Relaxed structures: WCo3

Biaxial strain was applied to WCo3 in the (10-10) plane. Positive strain is tensile. The atoms and the rest of the lattice relaxed, so that the only stress is the imposed one.

WCo3 (P63/mmc), spin-polarized, relaxed in BEEF-vdW (VASP):
{"group": "P6_3/mmc", "cell": {"a": 5.119, "c": 4.106}, "sites": [["Co", "6h", 0.1621, 0.3242, 0.25], ["W", "2d", "1/3", "2/3", 0.75]]}

WCo3 (P63/mmc), -3% biaxial strain in the (10-10) plane, spin-polarized, relaxed in r2SCAN (our DFT code):
{"group": "Cmcm", "cell": {"a": 4.901, "b": 8.952, "c": 3.986}, "sites": [["Co", "4c", 0, 0.1633, 0.75], ["Co", "8g", 0.2445, 0.0778, 0.25], ["W", "4c", 0, 0.3289, 0.25]]}

WCo3 (P63/mmc), -3% biaxial strain in the (10-10) plane, spin-polarized, relaxed in PBEsol (our DFT code):
{"group": "Cmcm", "cell": {"a": 4.895, "b": 8.948, "c": 3.923}, "sites": [["Co", "4c", 0, 0.1607, 0.75], ["Co", "8g", 0.2432, 0.0788, 0.25], ["W", "4c", 0, 0.3301, 0.25]]}

WCo3 (P63/mmc), -3% biaxial strain in the (10-10) plane, spin-polarized, relaxed in BEEF-vdW (VASP) (doubtful):
{"group": "Cmcm", "cell": {"a": 4.965, "b": 9.07, "c": 3.983}, "sites": [["Co", "4c", 0, 0.1615, 0.75], ["Co", "8g", 0.244, 0.079, 0.25], ["W", "4c", 0, 0.33, 0.25]]}

WCo3 (P63/mmc), -1.5% biaxial strain in the (10-10) plane, spin-polarized, relaxed in r2SCAN (our DFT code):
{"group": "Cmcm", "cell": {"a": 4.977, "b": 8.847, "c": 4.047}, "sites": [["Co", "4c", 0, 0.1636, 0.75], ["Co", "8g", 0.2443, 0.079, 0.25], ["W", "4c", 0, 0.3306, 0.25]]}

WCo3 (P63/mmc), -1.5% biaxial strain in the (10-10) plane, spin-polarized, relaxed in PBEsol (our DFT code):
{"group": "Cmcm", "cell": {"a": 4.97, "b": 8.838, "c": 3.984}, "sites": [["Co", "4c", 0, 0.1614, 0.75], ["Co", "8g", 0.2429, 0.0799, 0.25], ["W", "4c", 0, 0.3319, 0.25]]}

WCo3 (P63/mmc), -1.5% biaxial strain in the (10-10) plane, spin-polarized, relaxed in BEEF-vdW (VASP) (doubtful):
{"group": "Cmcm", "cell": {"a": 5.042, "b": 8.962, "c": 4.045}, "sites": [["Co", "4c", 0, 0.162, 0.75], ["Co", "8g", 0.2435, 0.0801, 0.25], ["W", "4c", 0, 0.3319, 0.25]]}

WCo3 (P63/mmc), +1.5% biaxial strain in the (10-10) plane, spin-polarized, relaxed in r2SCAN (our DFT code):
{"group": "Cmcm", "cell": {"a": 5.128, "b": 8.666, "c": 4.171}, "sites": [["Co", "4c", 0, 0.1625, 0.75], ["Co", "8g", 0.2446, 0.0826, 0.25], ["W", "4c", 0, 0.3348, 0.25]]}

WCo3 (P63/mmc), +1.5% biaxial strain in the (10-10) plane, spin-polarized, relaxed in PBEsol (our DFT code):
{"group": "Cmcm", "cell": {"a": 5.122, "b": 8.651, "c": 4.105}, "sites": [["Co", "4c", 0, 0.1618, 0.75], ["Co", "8g", 0.2423, 0.0817, 0.25], ["W", "4c", 0, 0.3345, 0.25]]}

WCo3 (P63/mmc), +1.5% biaxial strain in the (10-10) plane, spin-polarized, relaxed in BEEF-vdW (VASP):
{"group": "Cmcm", "cell": {"a": 5.195, "b": 8.777, "c": 4.168}, "sites": [["Co", "4c", 0, 0.1621, 0.75], ["Co", "8g", 0.2429, 0.0819, 0.25], ["W", "4c", 0, 0.3346, 0.25]]}

WCo3 (P63/mmc), +1.5% biaxial strain in the (10-10) plane, spin-polarized, relaxed in HSE06 (our DFT code) (doubtful):
{"group": "Cmcm", "cell": {"a": 5.116, "b": 8.69, "c": 4.261}, "sites": [["Co", "4c", 0, 0.1651, 0.75], ["Co", "8g", 0.2456, 0.0837, 0.25], ["W", "4c", 0, 0.3369, 0.25]]}

WCo3 (P63/mmc), +3% biaxial strain in the (10-10) plane, spin-polarized, relaxed in r2SCAN (our DFT code):
{"group": "Cmcm", "cell": {"a": 5.204, "b": 8.584, "c": 4.232}, "sites": [["Co", "4c", 0, 0.162, 0.75], ["Co", "8g", 0.2449, 0.0836, 0.25], ["W", "4c", 0, 0.3359, 0.25]]}

WCo3 (P63/mmc), +3% biaxial strain in the (10-10) plane, spin-polarized, relaxed in PBEsol (our DFT code):
{"group": "Cmcm", "cell": {"a": 5.197, "b": 8.565, "c": 4.166}, "sites": [["Co", "4c", 0, 0.1618, 0.75], ["Co", "8g", 0.2419, 0.0824, 0.25], ["W", "4c", 0, 0.3355, 0.25]]}

WCo3 (P63/mmc), +3% biaxial strain in the (10-10) plane, spin-polarized, relaxed in BEEF-vdW (VASP):
{"group": "Cmcm", "cell": {"a": 5.272, "b": 8.692, "c": 4.229}, "sites": [["Co", "4c", 0, 0.1619, 0.75], ["Co", "8g", 0.2427, 0.0828, 0.25], ["W", "4c", 0, 0.3358, 0.25]]}

WCo3 (P63/mmc), +3% biaxial strain in the (10-10) plane, other dimensions held, spin-polarized, relaxed in r2SCAN (our DFT code):
{"group": "Cmcm", "cell": {"a": 5.204, "b": 8.751, "c": 4.232}, "sites": [["Co", "4c", 0, 0.1629, 0.75], ["Co", "8g", 0.2453, 0.083, 0.25], ["W", "4c", 0, 0.335, 0.25]]}

WCo3 (P63/mmc), +3% biaxial strain in the (10-10) plane, other dimensions held, spin-polarized, relaxed in PBEsol (our DFT code):
{"group": "Cmcm", "cell": {"a": 5.197, "b": 8.74, "c": 4.166}, "sites": [["Co", "4c", 0, 0.1621, 0.75], ["Co", "8g", 0.2427, 0.0819, 0.25], ["W", "4c", 0, 0.3346, 0.25]]}

WCo3 (P63/mmc), +3% biaxial strain in the (10-10) plane, other dimensions held, spin-polarized, relaxed in BEEF-vdW (VASP):
{"group": "Cmcm", "cell": {"a": 5.272, "b": 8.866, "c": 4.229}, "sites": [["Co", "4c", 0, 0.1623, 0.75], ["Co", "8g", 0.2435, 0.0822, 0.25], ["W", "4c", 0, 0.3348, 0.25]]}

WCo3 (P63/mmc), +3% biaxial strain in the (10-10) plane, other dimensions held, spin-polarized, relaxed in HSE06 (our DFT code) (doubtful):
{"group": "Cmcm", "cell": {"a": 5.192, "b": 8.73, "c": 4.324}, "sites": [["Co", "4c", 0, 0.1172, 0.75], ["Co", "8g", 0.2452, 0.1356, 0.25], ["W", "4c", 0, 0.384, 0.25]]}
